Relaxed structures: W3Al

A uniaxial stress strained W3Al along [001]. Positive strain is tensile. Indices refer to the conventional cell of the ordered crystal (Immm). On the cubic axes of the simpler crystal in which Al and W aren't told apart, [001] is of the type <110>. The atoms and the rest of the lattice relaxed, so that the only stress is the imposed one.

W3Al (Immm), relaxed in PBE (VASP):
{"group": "Immm", "cell": {"a": 3.209, "b": 4.452, "c": 8.853}, "sites": [["Al", "2d", 0, 0.5, 0], ["W", "2b", 0, 0.5, 0.5], ["W", "4i", 0, 0, 0.2416]]}

W3Al (Immm), relaxed in r2SCAN+rVV10 (VASP):
{"group": "Immm", "cell": {"a": 3.194, "b": 4.426, "c": 8.779}, "sites": [["Al", "2d", 0, 0.5, 0], ["W", "2b", 0, 0.5, 0.5], ["W", "4i", 0, 0, 0.2419]]}

W3Al (Immm), +1.2% uniaxial strain along [001], relaxed in PBE (VASP):
{"group": "Immm", "cell": {"a": 3.186, "b": 4.45, "c": 8.959}, "sites": [["Al", "2d", 0, 0.5, 0], ["W", "2b", 0, 0.5, 0.5], ["W", "4i", 0, 0, 0.241]]}

W3Al (Immm), +2.4% uniaxial strain along [001], relaxed in PBE (VASP):
{"group": "Immm", "cell": {"a": 3.166, "b": 4.446, "c": 9.065}, "sites": [["Al", "2d", 0, 0.5, 0], ["W", "2b", 0, 0.5, 0.5], ["W", "4i", 0, 0, 0.2404]]}

W3Al (Immm), +3.6% uniaxial strain along [001], relaxed in PBE (VASP):
{"group": "Immm", "cell": {"a": 3.148, "b": 4.442, "c": 9.171}, "sites": [["Al", "2d", 0, 0.5, 0], ["W", "2b", 0, 0.5, 0.5], ["W", "4i", 0, 0, 0.2398]]}

W3Al (Immm), +3.6% uniaxial strain along [001], relaxed in r2SCAN+rVV10 (VASP):
{"group": "Immm", "cell": {"a": 3.131, "b": 4.42, "c": 9.095}, "sites": [["Al", "2d", 0, 0.5, 0], ["W", "2b", 0, 0.5, 0.5], ["W", "4i", 0, 0, 0.2399]]}

W3Al (Immm), +3.6% uniaxial strain along [001], other dimensions held, relaxed in PBE (VASP):
{"group": "Immm", "cell": {"a": 3.209, "b": 4.452, "c": 9.171}, "sites": [["Al", "2d", 0, 0.5, 0], ["W", "2b", 0, 0.5, 0.5], ["W", "4i", 0, 0, 0.2393]]}
